Crystal record: MnZnCr3O8 (P63mc)

The starting structure is that of Zn2Mo3O8 (P63mc), with Mo replaced by Cr, and the Zn on one of its sites replaced by Mn.

VASP relaxed the atoms and the lattice in PBE+U, with PBE PAW potentials (O, Cr_pv, Mn_pv, Zn), a 520 eV cutoff, Gaussian smearing of 0.05 eV, U = 3.7 eV on Cr d, U = 3.9 eV on Mn d and 5×5×3 k-points along the computed cell's own vectors. r2SCAN was run once at that geometry, with no U, from the same starting spins. Its potential for Cr has the 3p shell in the core. The spins are collinear and spin–orbit coupling is left out, so no moment has an orbital part. An atom's moment is the part within a sphere round it, so the atoms' moments needn't add up to the cell's. In a test, such moments on V to Ni lay typically 0.2 to 0.4 μB from measured ordered moments. In a test, a search of spin orders like the one below ended with antiparallel spins for three in four known antiferromagnets, and with parallel ones for seven in eight ferromagnets.

Computing times, on virtual CPUs of a shared server
Method | k-points | Work | Runs | Total CPU time
PBE+U (VASP) | 5×5×3 | 1 cell of 26 atoms, relaxed | 4 | 2.4 h
r2SCAN (VASP) | 5×5×3 | 1 cell of 26 atoms, fixed geometry | 1 | 68 min
A total includes any relaxation, mostly from another method's geometry, and further runs for band edges, spin states, other properties or references, whose cells and meshes can differ.

The PBE+U formation energy is against the pure elements, each relaxed by the same method but with no U on Cr or Mn. It includes the fitted corrections of Wang et al. (2021) that the Materials Project uses: −0.687 eV for each O, −1.999 eV for each Cr and −1.668 eV for each Mn. In a test on known compounds, such values lay typically 0.05 eV per atom from measured enthalpies, and over 0.18 in one case of ten. It doesn't show whether the crystal is stable against other compounds.

The crystal is hexagonal (P63mc). Its 26-atom cell in POSCAR format:
MnZnCr3O8
1.0
5.9013 0 0
-2.9506 5.1107 0
0 0 9.6204
O Cr Mn Zn
16 6 2 2
Direct
0 0 0.9714
0 0 0.4714
0.3333 0.6667 0.1856
0.6667 0.3333 0.6856
0.0405 0.5202 0.9598
0.5202 0.0405 0.4598
0.5202 0.4798 0.4598
0.4798 0.5202 0.9598
0.4798 0.9595 0.9598
0.9595 0.4798 0.4598
0.1621 0.3242 0.6732
0.8379 0.1621 0.1732
0.3242 0.1621 0.1732
0.8379 0.6758 0.1732
0.1621 0.8379 0.6732
0.6758 0.8379 0.6732
0.3263 0.1631 0.5777
0.1631 0.8369 0.0777
0.8369 0.6737 0.5777
0.1631 0.3263 0.0777
0.6737 0.8369 0.0777
0.8369 0.1631 0.5777
0.3333 0.6667 0.3973
0.6667 0.3333 0.8973
0.6667 0.3333 0.291
0.3333 0.6667 0.791

Spin moments in μB, in the same order of atoms:
PBE+U: −0.02 −0.02 0.00 0.00 −0.12 −0.12 −0.12 −0.12 −0.12 −0.12 −0.19 −0.19 −0.19 −0.19 −0.19 −0.19 2.43 2.43 2.43 2.43 2.43 2.43 4.43 4.43 −0.01 −0.01
r2SCAN: 0.00 0.00 0.03 0.03 −0.09 −0.09 −0.09 −0.09 −0.09 −0.09 −0.15 −0.15 −0.15 −0.15 −0.15 −0.15 2.40 2.40 2.40 2.40 2.40 2.40 4.18 4.18 0.01 0.01

Net spin moment of the 26-atom cell: PBE+U gives 22.00 μB, r2SCAN gives 22.00 μB
Formation energy: PBE+U gives −1.989 eV/atom
Volume: PBE+U gives 11.16 Å³ per atom

In PBE+U the state given has parallel spins, and a gap at the computed k-points. Its spins started with sizes of 4 μB on Cr and 5 μB on Mn. The crystal was first relaxed from a start with parallel spins, and two other patterns of signs were then tried at that geometry. The first state is the one given. The nearest other had antiparallel spins that don't cancel, with a net moment of 2.00 μB for this cell, and lay 63 meV per atom of Cr or Mn above it. An order that wasn't tried may lie lower. The relaxation kept the symmetry of the atoms and their starting spins. Any distortions of under 0.02 Å were then averaged out.